Trigonal Ag8Cu from first principles

The starting structure is a calculated one from the Open Quantum Materials Database.

How was it computed?
Our DFT code relaxed the cell in r2SCAN, with our DFT code's soft PAW datasets, plane waves to 500 eV, Gaussian smearing of 0.1 eV. A copy was also relaxed with PBEsol (our DFT code) and the machine-learned potential SevenNet-l3i5.

Computing times, on virtual CPUs of a shared AMD EPYC server
Method | k-points | One run
r2SCAN (our DFT code) | 8×8×5 | 50 s on 1 CPU
r2SCAN (VASP) | 8×8×5 | not given
PBEsol (our DFT code) | 8×8×5 | 34 s on 1 CPU
r2SCAN (our DFT code, second run) | 8×8×5 | 31 s on 1 CPU
HSE06 (our DFT code) | 8×8×5 | 47 s on 8 CPUs
HSE03 (our DFT code) | 8×8×5 | 46 s on 8 CPUs
SevenNet-l3i5 | n/a | under 1 s on 1 CPU
One run is the wall time to compute the 9-atom cell from scratch, at fixed geometry with those k-points, plus any analysis of its bands, orbitals and charges, which differs between methods.

The density of states is a broadened average over interpolated bands, and can be 20% or more from the value at the Fermi level itself.

Where are the atoms?
data_Ag8Cu
_symmetry_space_group_name_H-M 'P-31m'
_symmetry_Int_Tables_number 162
_cell_length_a 4.967
_cell_length_b 4.967
_cell_length_c 7.031
_cell_angle_alpha 90
_cell_angle_beta 90
_cell_angle_gamma 120
loop_
_atom_site_label
_atom_site_fract_x
_atom_site_fract_y
_atom_site_fract_z
Cu1 0 0 0
Ag1 0.3333 0.6667 0
Ag2 0 0.3291 0.3292

What does the calculation predict?
Property | r2SCAN | PBEsol | SevenNet-l3i5
Formation energy (eV/atom) | 0.043 | 0.037 | 0.039
Volume per atom (Å³) | 16.69 | 16.12 | 17.45
Bulk modulus (GPa) | n/a | 123 | 98
Density of states at E_F (states/eV per atom) | 0.23 | 0.24 | n/a
Shear modulus (GPa) | n/a | 33 | 23
Debye temperature from elasticity (K) | n/a | 234 | 198
Highest phonon at Γ (cm⁻¹) | n/a | 175 | 153

It has no band gap in r2SCAN. It has none in HSE06 or HSE03 either.

What is known of its stability?
At 0 K, PBEsol finds no imaginary vibration at the zone centre. In r2SCAN it is unstable against its elements.